RhNi4 (R-3m)

This crystal was modelled from RhCo4 (R-3m; itself made from Co by substitution) by replacing Co by Ni.

The geometry is from PBEsol (Quantum ESPRESSO, 45 Ry cutoff) under symmetry constraints. Values from the machine-learned potential PET-OMat-S follow a separate relaxation.

Computing times, on virtual CPUs of a shared server
Method | k-points | One run
PBEsol (Quantum ESPRESSO) | 16×16×16 | 7.5 min on 16 CPUs
PET-OMat-S | n/a | under 1 s on 1 CPU
One run is the wall time to compute the 5-atom cell from scratch, at fixed geometry with those k-points, plus any analysis of its bands, orbitals and charges, which differs between methods.

The density of states is a broadened average over interpolated bands, and can be 20% or more from the value at the Fermi level itself. The spins were started parallel, and another order may lie lower.

The crystal is trigonal (R-3m). Its primitive cell in extended XYZ format, in Å:
5
Lattice="0 1.2674 2.1953 0 2.5349 0 -10.1068 -1.2674 0.7318" pbc="T T T"
Ni -6.033 1.267 2.195
Ni -4.074 1.267 0.732
Ni -2.111 2.535 1.464
Ni -7.996 0 1.464
Rh 0 0 0

Property | Method and value
Formation energy (eV/atom) | PBEsol gives 0.064, PET-OMat-S gives 0.052
Spin moment per atom (μB) | PBEsol gives 0.69
Volume per atom (Å³) | PBEsol gives 11.25, PET-OMat-S gives 11.63
Bulk modulus (GPa) | PET-OMat-S gives 209
Density of states at E_F (states/eV per atom) | PBEsol gives 1.58

It has no band gap in PBEsol, and the states at the Fermi level are mainly Ni d.

At 0 K, PET-OMat-S finds no imaginary vibration in a supercell of 80 atoms. In PBEsol it is unstable against its elements.